Relaxed structures: CuSiO3

A uniaxial stress strained CuSiO3 along [010]. Positive strain is tensile. The atoms and the rest of the lattice relaxed, so that the only stress is the imposed one.

CuSiO3 (Pmma), -3% uniaxial strain along [010], spin-polarized, not the ground state, relaxed in r2SCAN+D3(BJ):
{"group": "Pmma", "cell": {"a": 8.579, "b": 2.744, "c": 4.702}, "sites": [["Cu", "2a", 0, 0, 0], ["O", "2e", 0.25, 0, 0.6055], ["O", "4j", 0.0943, 0.5, 0.2197], ["Si", "2f", 0.25, 0.5, 0.4121]]}

CuSiO3 (Pmma), -3% uniaxial strain along [010], spin-polarized, not the ground state, relaxed in rVV10:
{"group": "Pmma", "cell": {"a": 8.684, "b": 2.789, "c": 4.794}, "sites": [["Cu", "2a", 0, 0, 0], ["O", "2e", 0.25, 0, 0.5998], ["O", "4j", 0.0936, 0.5, 0.2202], ["Si", "2f", 0.25, 0.5, 0.4095]]}

CuSiO3 (Pmma), -3% uniaxial strain along [010], spin-polarized, not the ground state, relaxed in HSE06+D3(BJ):
{"group": "Pmma", "cell": {"a": 8.611, "b": 2.739, "c": 4.671}, "sites": [["Cu", "2a", 0, 0, 0], ["O", "2e", 0.25, 0, 0.6059], ["O", "4j", 0.0956, 0.5, 0.2178], ["Si", "2f", 0.25, 0.5, 0.4111]]}

CuSiO3 (Pmma), -1.5% uniaxial strain along [010], spin-polarized, not the ground state, relaxed in r2SCAN+D3(BJ):
{"group": "Pmma", "cell": {"a": 8.585, "b": 2.786, "c": 4.665}, "sites": [["Cu", "2a", 0, 0, 0], ["O", "2e", 0.25, 0, 0.6021], ["O", "4j", 0.0942, 0.5, 0.2177], ["Si", "2f", 0.25, 0.5, 0.4113]]}

CuSiO3 (Pmma), -1.5% uniaxial strain along [010], spin-polarized, not the ground state, relaxed in rVV10:
{"group": "Pmma", "cell": {"a": 8.689, "b": 2.832, "c": 4.756}, "sites": [["Cu", "2a", 0, 0, 0], ["O", "2e", 0.25, 0, 0.5964], ["O", "4j", 0.0935, 0.5, 0.2182], ["Si", "2f", 0.25, 0.5, 0.4086]]}

CuSiO3 (Pmma), -1.5% uniaxial strain along [010], spin-polarized, not the ground state, relaxed in HSE06+D3(BJ):
{"group": "Pmma", "cell": {"a": 8.623, "b": 2.782, "c": 4.634}, "sites": [["Cu", "2a", 0, 0, 0], ["O", "2e", 0.25, 0, 0.6023], ["O", "4j", 0.0956, 0.5, 0.2157], ["Si", "2f", 0.25, 0.5, 0.4101]]}

CuSiO3 (Pmma), +1.5% uniaxial strain along [010], spin-polarized, not the ground state, relaxed in r2SCAN+D3(BJ):
{"group": "Pmma", "cell": {"a": 8.621, "b": 2.871, "c": 4.574}, "sites": [["Cu", "2a", 0, 0, 0], ["O", "2e", 0.25, 0, 0.5963], ["O", "4j", 0.0943, 0.5, 0.2138], ["Si", "2f", 0.25, 0.5, 0.4101]]}

CuSiO3 (Pmma), +1.5% uniaxial strain along [010], spin-polarized, not the ground state, relaxed in rVV10:
{"group": "Pmma", "cell": {"a": 8.722, "b": 2.918, "c": 4.663}, "sites": [["Cu", "2a", 0, 0, 0], ["O", "2e", 0.25, 0, 0.5908], ["O", "4j", 0.0935, 0.5, 0.2144], ["Si", "2f", 0.25, 0.5, 0.4074]]}

CuSiO3 (Pmma), +1.5% uniaxial strain along [010], spin-polarized, not the ground state, relaxed in HSE06+D3(BJ):
{"group": "Pmma", "cell": {"a": 8.662, "b": 2.867, "c": 4.548}, "sites": [["Cu", "2a", 0, 0, 0], ["O", "2e", 0.25, 0, 0.5961], ["O", "4j", 0.0957, 0.5, 0.2117], ["Si", "2f", 0.25, 0.5, 0.4086]]}

CuSiO3 (Pmma), +3% uniaxial strain along [010], spin-polarized, not the ground state, relaxed in r2SCAN+D3(BJ) (doubtful):
{"group": "Pmma", "cell": {"a": 8.658, "b": 2.914, "c": 4.518}, "sites": [["Cu", "2a", 0, 0, 0], ["O", "2e", 0.25, 0, 0.594], ["O", "4j", 0.0946, 0.5, 0.2117], ["Si", "2f", 0.25, 0.5, 0.4096]]}

CuSiO3 (Pmma), +3% uniaxial strain along [010], spin-polarized, not the ground state, relaxed in rVV10:
{"group": "Pmma", "cell": {"a": 8.753, "b": 2.961, "c": 4.608}, "sites": [["Cu", "2a", 0, 0, 0], ["O", "2e", 0.25, 0, 0.5886], ["O", "4j", 0.0937, 0.5, 0.2125], ["Si", "2f", 0.25, 0.5, 0.4069]]}

CuSiO3 (Pmma), +3% uniaxial strain along [010], spin-polarized, not the ground state, relaxed in HSE06+D3(BJ):
{"group": "Pmma", "cell": {"a": 8.693, "b": 2.909, "c": 4.497}, "sites": [["Cu", "2a", 0, 0, 0], ["O", "2e", 0.25, 0, 0.5935], ["O", "4j", 0.0958, 0.5, 0.2097], ["Si", "2f", 0.25, 0.5, 0.408]]}

CuSiO3 (Pmma), +3% uniaxial strain along [010], other dimensions held, spin-polarized, not the ground state, relaxed in r2SCAN+D3(BJ):
{"group": "Pmma", "cell": {"a": 8.596, "b": 2.914, "c": 4.623}, "sites": [["Cu", "2a", 0, 0, 0], ["O", "2e", 0.25, 0, 0.5846], ["O", "4j", 0.0935, 0.5, 0.2103], ["Si", "2f", 0.25, 0.5, 0.4046]]}

CuSiO3 (Pmma), +3% uniaxial strain along [010], other dimensions held, spin-polarized, not the ground state, relaxed in rVV10:
{"group": "Pmma", "cell": {"a": 8.7, "b": 2.961, "c": 4.713}, "sites": [["Cu", "2a", 0, 0, 0], ["O", "2e", 0.25, 0, 0.5792], ["O", "4j", 0.0928, 0.5, 0.2109], ["Si", "2f", 0.25, 0.5, 0.4017]]}

CuSiO3 (Pmma), +3% uniaxial strain along [010], other dimensions held, spin-polarized, not the ground state, relaxed in HSE06+D3(BJ):
{"group": "Pmma", "cell": {"a": 8.636, "b": 2.909, "c": 4.594}, "sites": [["Cu", "2a", 0, 0, 0], ["O", "2e", 0.25, 0, 0.585], ["O", "4j", 0.0949, 0.5, 0.2084], ["Si", "2f", 0.25, 0.5, 0.4034]]}
